Magnetic moments of Nd5Co19B6 (P6/mmm)

The starting structure is Materials Project mp-569415.

VASP relaxed the atoms and the lattice in PBE, with PBE PAW potentials (B, Co, Nd_3), a 520 eV cutoff, Gaussian smearing of 0.1 eV and 6×6×2 k-points along the computed cell's own vectors. The spins are collinear and spin–orbit coupling is left out, so no moment has an orbital part. An atom's moment is the part within a sphere round it, so the atoms' moments needn't add up to the cell's. In a test, such moments on V to Ni lay typically 0.2 to 0.4 μB from measured ordered moments.

Computing times, on virtual CPUs of a shared Intel Xeon server
Method | k-points | Work | Runs | Total CPU time
PBE (VASP) | 6×6×2 | 1 cell of 30 atoms, relaxed | 4 | 7.1 h
A total includes any relaxation, mostly from another method's geometry, and further runs for band edges, spin states, other properties or references, whose cells and meshes can differ.

The 4f electrons of Nd are frozen in the core, as in Nd³⁺, so no computed moment includes theirs. By Hund's rules the free ion has 3.27 μB, from spin and orbit together, and a crystal's field can lower that. The PBE formation energy is against the pure elements, each relaxed by the same method, and has no fitted corrections. In a test on known compounds, such values lay typically 0.05 eV per atom from measured enthalpies, and over 0.18 in one case of ten. It doesn't show whether the crystal is stable against other compounds.

Net spin moment of the 30-atom cell, without the 4f electrons of Nd: PBE gives 14.53 μB
Formation energy: PBE gives −0.254 eV/atom
Volume: PBE gives 12.50 Å³ per atom

In PBE the state given has parallel spins, and no gap or one of under 0.1 eV. Its spins started with sizes of 2.5 μB on Co. The crystal was relaxed from a start with parallel spins. No other order was tried, so the true one is left open. The relaxation kept the symmetry of the atoms and their starting spins. Any distortions of under 0.02 Å were then averaged out.

The crystal is hexagonal, P6/mmm (No. 191), with a = 5.116 Å, c = 16.537 Å. These and the sites are of the conventional cell, and the computed one has 30 atoms.

Element | Site | Position | Spin moment in PBE, without the 4f electrons of Nd (μB)
B | 4h | 1/3, 2/3, 0.0885 | −0.03
B | 2d | 1/3, 2/3, 1/2 | −0.05
Co | 6i | 0, 1/2, 0.4134 | 0.77
Co | 4h | 1/3, 2/3, 0.2943 | 1.66
Co | 6i | 0, 1/2, 0.1744 | 0.72
Co | 3f | 0, 1/2, 0 | 0.15
Nd | 2e | 0, 0, 0.2953 | −0.15
Nd | 2e | 0, 0, 0.0934 | −0.08
Nd | 1b | 0, 0, 1/2 | −0.14

The measured lattice constant a is 5.1328 Å (Chen et al., 1999; one of 2 reports), while PBE gives 5.116 Å. The measured lattice constant c is 16.6519 Å (Chen et al., 1999; one of 2 reports), while PBE gives 16.537 Å. The measured saturation moment per atom is 0.7167 μB at 5 K (Chen et al., 1999; one of 2 reports; it includes the orbital moment).